Crystal record: MgVBr6 (R-3)

This crystal was derived from MgVF6 (R-3) by replacing F by Br.

Method
We optimised the atoms and lattice with plane-wave r2SCAN in VASP, keeping the symmetry. We then ran GAM (VASP) on the result. For comparison we relaxed it with PBEsol (VASP).

Computing times, on virtual CPUs of a shared Intel Xeon server
Method | k-points | One run
r2SCAN (VASP) | 7×7×7 | not given
r2SCAN (GPAW) | 7×7×7 | 9 min on 8 CPUs
PBEsol (VASP) | 7×7×7 | not given
GAM (VASP) | 7×7×7 | not given
PBEsol+DMFT (w2dynamics) | 6×6×6 | not given
One run is the wall time to compute the 8-atom cell from scratch, at fixed geometry with those k-points, plus any analysis of its bands, orbitals and charges, which differs between methods. DMFT's k-points and times are for primitive cells, which can have fewer atoms, and one run covers its bands and all the iterations of its loop.

r2SCAN tends to overstate a metal's moments. r2SCAN often misses the gap of magnetic compounds like this one. The formation energy's elemental references include the Br2 molecule. GAM is a nonseparable gradient functional of the Minnesota family, made for molecules, including those with transition metals. The density of states is a broadened average over interpolated bands, and can be 20% or more from the value at the Fermi level itself. The spins were started parallel, and another order may lie lower.

Properties
Property | r2SCAN | PBEsol | GAM
Formation energy (eV/atom) | −1.271 | −1.115 | n/a
Spin moment per atom (μB) | 0.13 | 0.13 | 0.12
Volume per atom (Å³) | 26.41 | 25.32 | n/a
Density of states at E_F (states/eV per atom) | 0.52 | 0.62 | 0.63

It has no band gap in r2SCAN, and the states at the Fermi level are mainly V d and Br p. The hybrid HSE06 in the program VASP has no result, as it failed a test of convergence. Dynamical mean-field theory (PBEsol+DMFT in w2dynamics; U = 5.8 eV and J = 0.64 eV on V d; a static U of 3 eV on Br p) describes the paramagnet at 600 K. Such results depend on U and J, and some true Mott insulators stay metals. The paramagnet is a metal whose quasiparticles are damped, so its mass enhancement is rough. It has a mass enhancement of 2.4 and unscreened d moments of up to 1.2 μB.

Structure
The crystal is trigonal, R-3 (No. 148, hexagonal axes), with a = 6.467 Å, c = 17.497 Å. Its sites are Br 18f (0.0167, 0.3486, 0.2475); Mg 3a (0, 0, 0); V 3b (0, 0, 1/2).